Relaxed structures: Ge4Bi3InTe10

One point defect at a time was put into Ge4Bi3InTe10: Ge vacancy (site 2 of 4); Te vacancy (site 5 of 10); Bi vacancy (site 3 of 3). The perfect cell has 36 atoms. Its lattice was held, and the atoms relaxed.

Ge4Bi3InTe10 (Pm), relaxed in r2SCAN+rVV10:
{"group": "Pm", "cell": {"a": 7.362, "b": 4.235, "c": 17.787, "beta": 90.1}, "sites": [["Bi", "1a", 0.3346, 0, 0.8879], ["Bi", "1b", 0.1655, 0.5, 0.1199], ["Bi", "1b", 0.8327, 0.5, 0.8843], ["Ge", "1a", 0.0004, 0, 0.6608], ["Ge", "1a", 0.9972, 0, 0.3353], ["Ge", "1b", 0.4981, 0.5, 0.3393], ["Ge", "1b", 0.5014, 0.5, 0.6601], ["In", "1a", 0.6662, 0, 0.1157], ["Te", "1a", 0.3328, 0, 0.5823], ["Te", "1a", 0.3403, 0, 0.2164], ["Te", "1a", 0.6649, 0, 0.7822], ["Te", "1a", 0.6663, 0, 0.4165], ["Te", "1a", 0.9959, 0, 0.0013], ["Te", "1b", 0.1643, 0.5, 0.4146], ["Te", "1b", 0.1689, 0.5, 0.7845], ["Te", "1b", 0.5106, 0.5, 0.0059], ["Te", "1b", 0.8257, 0.5, 0.2106], ["Te", "1b", 0.8341, 0.5, 0.5822]]}

Ge4Bi3InTe10 (Pm), relaxed in rVV10:
{"group": "Pm", "cell": {"a": 7.536, "b": 4.34, "c": 17.947, "beta": 90.05}, "sites": [["Bi", "1a", 0.1652, 0, 0.1197], ["Bi", "1a", 0.8334, 0, 0.883], ["Bi", "1b", 0.3343, 0.5, 0.888], ["Ge", "1a", 0.498, 0, 0.3435], ["Ge", "1a", 0.5011, 0, 0.6559], ["Ge", "1b", 0.0003, 0.5, 0.6569], ["Ge", "1b", 0.9974, 0.5, 0.3396], ["In", "1b", 0.6663, 0.5, 0.1181], ["Te", "1a", 0.1648, 0, 0.4194], ["Te", "1a", 0.1696, 0, 0.7836], ["Te", "1a", 0.5089, 0, 0.0042], ["Te", "1a", 0.8287, 0, 0.2131], ["Te", "1a", 0.8341, 0, 0.5775], ["Te", "1b", 0.3329, 0.5, 0.5776], ["Te", "1b", 0.3371, 0.5, 0.2171], ["Te", "1b", 0.6654, 0.5, 0.7815], ["Te", "1b", 0.6658, 0.5, 0.4209], ["Te", "1b", 0.9967, 0.5, 0.0004]]}

A neutral Ge vacancy (site 2 of 4) in Ge4Bi3InTe10 (Pm), 36-atom cell, relaxed in r2SCAN+rVV10:
35
Lattice="0 -8.4695 0 7.3623 -4.2347 -0.0068 -0.0159 4.2347 17.7868" pbc="T T T"
Bi 4.901 -8.469 2.071
Bi 1.23 -6.359 2.059
Bi 4.902 -4.235 2.081
Bi 1.23 -2.111 2.059
Te 6.136 -10.6 3.845
Te 6.136 -6.339 3.845
Te 2.447 -8.469 3.869
Te 2.448 -4.235 3.9
Ge 3.601 -6.242 6.213
Ge 0.129 -4.235 6.217
Ge 3.601 -2.227 6.213
Te 4.906 -8.469 7.408
Te 1.195 -6.397 7.413
Te 4.949 -4.235 7.399
Te 1.195 -2.072 7.413
Te 6.146 -6.355 10.343
Te 2.447 -4.235 10.265
Te 6.146 -2.115 10.343
Te 2.451 0 10.318
Ge 3.673 -6.335 11.686
Ge 0.037 -4.235 11.737
Ge 3.673 -2.135 11.686
Ge 0.015 0 11.748
Te 4.829 -4.235 13.928
Te 4.832 0 13.937
Te 1.275 -2.116 14.037
Te 1.275 2.116 14.037
Bi 6.12 -6.35 15.657
In 2.437 -4.235 15.729
Bi 6.12 -2.119 15.657
In 2.439 0 15.73
Te 3.581 -2.127 17.62
Te 3.581 2.127 17.62
Te 0.022 -4.235 17.728
Te 0.025 0 17.724

A neutral Ge vacancy (site 2 of 4) in Ge4Bi3InTe10 (Pm), 36-atom cell, relaxed in rVV10:
35
Lattice="0 -8.6803 0 7.5363 -4.3402 -0.0033 -0.0079 4.3402 17.9471" pbc="T T T"
Bi 5.013 -8.68 2.109
Bi 1.25 -6.519 2.11
Bi 5.025 -4.34 2.075
Bi 1.25 -2.161 2.11
Te 6.272 -10.871 3.909
Te 2.489 -8.68 3.939
Te 6.272 -6.49 3.909
Te 2.508 -4.34 3.935
Ge 3.706 -6.423 6.303
Ge 0.104 -4.34 6.299
Ge 3.706 -2.257 6.303
Te 5.069 -4.34 7.546
Te 5.024 -8.68 7.565
Te 1.228 -6.553 7.551
Te 1.228 -2.127 7.551
Te 2.518 -4.34 10.266
Te 2.517 0 10.347
Te 6.293 -6.512 10.374
Te 6.293 -2.168 10.374
Ge 3.765 -6.493 11.726
Ge 3.765 -2.187 11.726
Ge 0.043 -4.34 11.78
Ge 0.018 0 11.809
Te 4.984 -4.34 14.036
Te 4.983 0 14.048
Te 1.295 -2.165 14.128
Te 1.295 2.165 14.128
Bi 6.276 -6.507 15.811
In 2.515 -4.34 15.835
Bi 6.276 -2.173 15.811
In 2.513 0 15.853
Te 3.684 -2.182 17.825
Te 3.684 2.182 17.825
Te 0.022 -4.34 17.91
Te 0.016 0 17.915

A neutral Te vacancy (site 5 of 10) in Ge4Bi3InTe10 (Pm), 36-atom cell, relaxed in r2SCAN+rVV10:
35
Lattice="0 -8.4695 0 7.3623 -4.2347 -0.0068 -0.0159 4.2347 17.7868" pbc="T T T"
Te 0.033 -8.469 0.019
Bi 4.868 -8.469 1.745
Bi 4.886 -4.235 2.003
Bi 1.201 -6.354 2.144
Bi 1.201 -2.115 2.144
Te 6.048 -10.548 3.801
Te 2.471 -8.469 3.84
Te 6.048 -6.391 3.801
Te 2.456 -4.235 3.919
Ge 7.289 -8.469 6.025
Ge 7.28 -4.235 5.985
Ge 3.614 -6.334 6.067
Ge 3.614 -2.135 6.067
Te 4.843 -8.469 7.432
Te 1.152 -6.357 7.419
Te 1.152 -2.113 7.419
Te 4.855 -4.235 7.452
Te 2.434 0 10.43
Te 6.132 -6.354 10.466
Te 6.132 -2.115 10.466
Te 2.419 -4.235 10.554
Ge 3.688 -6.376 11.86
Ge 3.688 -2.094 11.86
Ge -0.002 0 11.864
Ge -0.008 -4.235 11.964
Te 4.881 -4.235 14.002
Te 1.298 -2.078 14.101
Te 1.298 2.078 14.101
In 3.326 0 14.951
Bi 6.121 -6.394 15.709
In 2.464 -4.235 15.716
Bi 6.121 -2.076 15.709
Te 7.289 -4.235 17.533
Te 3.524 -2.084 17.672
Te 3.524 2.084 17.672

A neutral Te vacancy (site 5 of 10) in Ge4Bi3InTe10 (Pm), 36-atom cell, relaxed in rVV10:
35
Lattice="0 -8.6803 0 7.5363 -4.3402 -0.0033 -0.0079 4.3402 17.9471" pbc="T T T"
Te 0.023 -8.68 0.031
Bi 4.987 -8.68 1.793
Bi 4.997 -4.34 1.976
Bi 1.235 -6.515 2.197
Bi 1.235 -2.165 2.197
Te 6.186 -10.816 3.851
Te 2.54 -8.68 3.904
Te 6.186 -6.545 3.851
Te 2.517 -4.34 3.967
Ge 7.456 -4.34 6.136
Ge 7.464 -8.68 6.16
Ge 3.714 -6.498 6.22
Ge 3.714 -2.183 6.22
Te 4.967 -8.68 7.613
Te 1.185 -6.517 7.583
Te 4.979 -4.34 7.625
Te 1.185 -2.163 7.583
Te 2.493 0 10.441
Te 6.267 -6.521 10.475
Te 2.483 -4.34 10.508
Te 6.267 -2.16 10.475
Ge 3.766 -6.522 11.871
Ge 7.525 -4.34 11.891
Ge 3.766 -2.159 11.871
Ge 0.011 -4.34 11.966
Te 5.027 -4.34 14.099
Te 1.297 -2.119 14.174
Te 1.297 2.119 14.174
In 3.416 0 15.058
In 2.519 -4.34 15.797
Bi 6.302 -6.523 15.867
Bi 6.302 -2.157 15.867
Te 7.495 -4.34 17.724
Te 3.618 -2.126 17.862
Te 3.618 2.126 17.862

A neutral Bi vacancy (site 3 of 3) in Ge4Bi3InTe10 (Pm), 36-atom cell, relaxed in r2SCAN+rVV10:
35
Lattice="0 -8.4695 0 7.3623 -4.2347 -0.0068 -0.0159 4.2347 17.7868" pbc="T T T"
Bi 4.884 -8.51 2.099
Bi 4.884 -4.194 2.099
Bi 1.276 -2.117 2.052
Te 6.218 -10.587 3.762
Te 2.439 -8.412 3.801
Te 6.144 -6.352 3.829
Te 2.439 -4.293 3.801
Ge 3.659 -2.117 5.579
Ge 7.329 -8.454 6.011
Ge 3.697 -6.352 6.009
Ge 7.329 -4.25 6.011
Te 4.886 -8.501 7.309
Te 4.886 -4.203 7.309
Te 1.259 -2.117 7.291
Te 1.221 -6.352 7.379
Te 2.424 -4.249 10.436
Te 6.127 -2.117 10.431
Te 2.424 0.015 10.436
Te 6.123 -6.352 10.452
Ge -0.009 -4.233 11.847
Ge 3.65 -2.117 11.791
Ge -0.009 -0.002 11.847
Ge 3.666 -6.352 11.926
Te 4.845 -4.196 13.993
Te 1.262 -2.117 14.01
Te 4.845 -0.038 13.993
Te 1.262 2.117 14.106
Bi 6.122 -6.352 15.674
In 2.438 -4.217 15.741
In 2.438 -0.017 15.741
Bi 6.142 -2.117 16.021
Te 3.505 -2.117 17.619
Te 3.609 2.117 17.648
Te 0.097 -4.166 17.74
Te 0.097 -0.069 17.74

A neutral Bi vacancy (site 3 of 3) in Ge4Bi3InTe10 (Pm), 36-atom cell, relaxed in rVV10:
35
Lattice="0 -8.6803 0 7.5363 -4.3402 -0.0033 -0.0079 4.3402 17.9471" pbc="T T T"
Bi 5.003 -8.728 2.115
Bi 5.003 -4.293 2.115
Bi 1.304 -2.17 2.118
Te 6.375 -10.85 3.802
Te 2.496 -8.614 3.85
Te 6.279 -6.51 3.879
Te 2.496 -4.407 3.85
Ge 3.75 -2.17 5.715
Ge 7.515 -8.664 6.156
Ge 3.79 -6.51 6.166
Ge 7.515 -4.357 6.156
Te 5.011 -8.708 7.484
Te 1.254 -6.51 7.55
Te 5.011 -4.313 7.484
Te 1.289 -2.17 7.468
Te 6.271 -6.51 10.427
Te 2.492 -4.351 10.426
Te 6.273 -2.17 10.413
Te 2.492 0.011 10.426
Ge 7.527 -8.678 11.845
Ge 7.527 -4.343 11.845
Ge 3.748 -2.17 11.808
Ge 3.763 -6.51 11.931
Te 4.981 -4.3 14.112
Te 1.278 -2.17 14.111
Te 4.981 -0.04 14.112
Te 1.281 2.17 14.219
Bi 6.27 -6.51 15.829
In 2.504 -4.315 15.847
In 2.504 -0.025 15.847
Bi 6.291 -2.17 16.186
Te 3.588 -2.17 17.808
Te 3.707 2.17 17.844
Te 0.102 -4.27 17.915
Te 0.102 -0.07 17.915
